Relaxed structures: MgHg3S2Te2

Biaxial strain was applied to MgHg3S2Te2 in the (001) plane. Positive strain is tensile. Indices refer to the conventional cell of the ordered crystal (Pm). The atoms and the rest of the lattice relaxed, so that the only stress is the imposed one.

MgHg3S2Te2 (Pm), relaxed in SG4 (VASP):
{"group": "Pm", "cell": {"a": 7.105, "b": 4.365, "c": 7.523, "beta": 90.24}, "sites": [["Hg", "1a", 0.0233, 0, 0.3266], ["Hg", "1b", 0.528, 0.5, 0.1819], ["Hg", "1b", 0.9822, 0.5, 0.8605], ["Mg", "1a", 0.4658, 0, 0.6304], ["S", "1a", 0.3834, 0, 0.3178], ["S", "1b", 0.8866, 0.5, 0.1843], ["Te", "1a", 0.8565, 0, 0.6613], ["Te", "1b", 0.3741, 0.5, 0.8371]]}

MgHg3S2Te2 (Pm), -0.8% biaxial strain in the (001) plane, relaxed in r2SCAN (our DFT code):
{"group": "Pm", "cell": {"a": 7.132, "b": 4.372, "c": 7.618, "beta": 90.26}, "sites": [["Hg", "1a", 0.0236, 0, 0.3242], ["Hg", "1b", 0.5251, 0.5, 0.1804], ["Hg", "1b", 0.9806, 0.5, 0.8595], ["Mg", "1a", 0.4689, 0, 0.6341], ["S", "1a", 0.3846, 0, 0.3248], ["S", "1b", 0.8857, 0.5, 0.1812], ["Te", "1a", 0.8578, 0, 0.6581], ["Te", "1b", 0.3738, 0.5, 0.8376]]}

MgHg3S2Te2 (Pm), -0.8% biaxial strain in the (001) plane, relaxed in PBEsol (our DFT code):
{"group": "Pm", "cell": {"a": 7.051, "b": 4.323, "c": 7.592, "beta": 90.19}, "sites": [["Hg", "1a", 0.0208, 0, 0.3233], ["Hg", "1b", 0.526, 0.5, 0.1848], ["Hg", "1b", 0.9827, 0.5, 0.8588], ["Mg", "1a", 0.4654, 0, 0.6327], ["S", "1a", 0.3834, 0, 0.3219], ["S", "1b", 0.8868, 0.5, 0.1794], ["Te", "1a", 0.8584, 0, 0.6576], ["Te", "1b", 0.3766, 0.5, 0.8414]]}

MgHg3S2Te2 (Pm), +0.8% biaxial strain in the (001) plane, relaxed in r2SCAN (our DFT code):
{"group": "Pm", "cell": {"a": 7.247, "b": 4.442, "c": 7.476, "beta": 90.27}, "sites": [["Hg", "1a", 0.0289, 0, 0.3293], ["Hg", "1b", 0.5291, 0.5, 0.1742], ["Hg", "1b", 0.9797, 0.5, 0.8625], ["Mg", "1a", 0.4708, 0, 0.6316], ["S", "1a", 0.3835, 0, 0.3179], ["S", "1b", 0.8842, 0.5, 0.1894], ["Te", "1a", 0.8552, 0, 0.6645], ["Te", "1b", 0.3686, 0.5, 0.8306]]}

MgHg3S2Te2 (Pm), +0.8% biaxial strain in the (001) plane, relaxed in PBEsol (our DFT code):
{"group": "Pm", "cell": {"a": 7.165, "b": 4.393, "c": 7.456, "beta": 90.21}, "sites": [["Hg", "1a", 0.0255, 0, 0.3258], ["Hg", "1b", 0.5285, 0.5, 0.1807], ["Hg", "1b", 0.9819, 0.5, 0.8611], ["Mg", "1a", 0.4685, 0, 0.6311], ["S", "1a", 0.3826, 0, 0.316], ["S", "1b", 0.885, 0.5, 0.1869], ["Te", "1a", 0.8569, 0, 0.6629], ["Te", "1b", 0.3712, 0.5, 0.8355]]}

MgHg3S2Te2 (Pm), +1.6% biaxial strain in the (001) plane, relaxed in r2SCAN (our DFT code):
{"group": "Pm", "cell": {"a": 7.305, "b": 4.478, "c": 7.409, "beta": 90.3}, "sites": [["Hg", "1a", 0.0313, 0, 0.3312], ["Hg", "1b", 0.531, 0.5, 0.1719], ["Hg", "1b", 0.9797, 0.5, 0.8635], ["Mg", "1a", 0.4715, 0, 0.6308], ["S", "1a", 0.3828, 0, 0.315], ["S", "1b", 0.8832, 0.5, 0.1929], ["Te", "1a", 0.8541, 0, 0.6671], ["Te", "1b", 0.3664, 0.5, 0.8276]]}

MgHg3S2Te2 (Pm), +1.6% biaxial strain in the (001) plane, relaxed in PBEsol (our DFT code):
{"group": "Pm", "cell": {"a": 7.222, "b": 4.427, "c": 7.388, "beta": 90.24}, "sites": [["Hg", "1a", 0.0278, 0, 0.3274], ["Hg", "1b", 0.5299, 0.5, 0.1784], ["Hg", "1b", 0.9816, 0.5, 0.8623], ["Mg", "1a", 0.4698, 0, 0.6302], ["S", "1a", 0.382, 0, 0.3129], ["S", "1b", 0.8841, 0.5, 0.1907], ["Te", "1a", 0.8561, 0, 0.6656], ["Te", "1b", 0.3688, 0.5, 0.8323]]}

MgHg3S2Te2 (Pm), +1.6% biaxial strain in the (001) plane, relaxed in SG4 (VASP):
{"group": "Pm", "cell": {"a": 7.218, "b": 4.434, "c": 7.384, "beta": 90.3}, "sites": [["Hg", "1a", 0.0285, 0, 0.3297], ["Hg", "1b", 0.5308, 0.5, 0.1774], ["Hg", "1b", 0.9813, 0.5, 0.8631], ["Mg", "1a", 0.4686, 0, 0.6286], ["S", "1a", 0.3824, 0, 0.3115], ["S", "1b", 0.8848, 0.5, 0.1921], ["Te", "1a", 0.8549, 0, 0.6668], ["Te", "1b", 0.3688, 0.5, 0.8308]]}

MgHg3S2Te2 (Pm), +1.6% biaxial strain in the (001) plane, other dimensions held, relaxed in r2SCAN (our DFT code):
{"group": "Pm", "cell": {"a": 7.305, "b": 4.478, "c": 7.547, "beta": 90.26}, "sites": [["Hg", "1a", 0.0282, 0, 0.3291], ["Hg", "1b", 0.5281, 0.5, 0.1736], ["Hg", "1b", 0.9799, 0.5, 0.8621], ["Mg", "1a", 0.4719, 0, 0.6323], ["S", "1a", 0.383, 0, 0.32], ["S", "1b", 0.8835, 0.5, 0.1876], ["Te", "1a", 0.8567, 0, 0.6642], ["Te", "1b", 0.3687, 0.5, 0.8311]]}

MgHg3S2Te2 (Pm), +1.6% biaxial strain in the (001) plane, other dimensions held, relaxed in PBEsol (our DFT code):
{"group": "Pm", "cell": {"a": 7.222, "b": 4.427, "c": 7.524, "beta": 90.2}, "sites": [["Hg", "1a", 0.0245, 0, 0.3257], ["Hg", "1b", 0.5271, 0.5, 0.1797], ["Hg", "1b", 0.9821, 0.5, 0.8611], ["Mg", "1a", 0.4702, 0, 0.6317], ["S", "1a", 0.3821, 0, 0.3178], ["S", "1b", 0.8842, 0.5, 0.1855], ["Te", "1a", 0.8587, 0, 0.663], ["Te", "1b", 0.371, 0.5, 0.8355]]}
